Relaxed structures: ZnAlC

In ZnAlC, every Zn atom was replaced by Ga or In. Each began in the structure of ZnAlC, and the atoms and the lattice relaxed within its symmetry.

GaAlC (F-43m), unstable to distortion according to a learned potential, relaxed in PBEsol:
{"group": "F-43m", "cell": {"a": 5.456}, "sites": [["Al", "4a", 0, 0, 0], ["C", "4d", 0.25, 0.25, 0.75], ["Ga", "4b", 0, 0, 0.5]]}
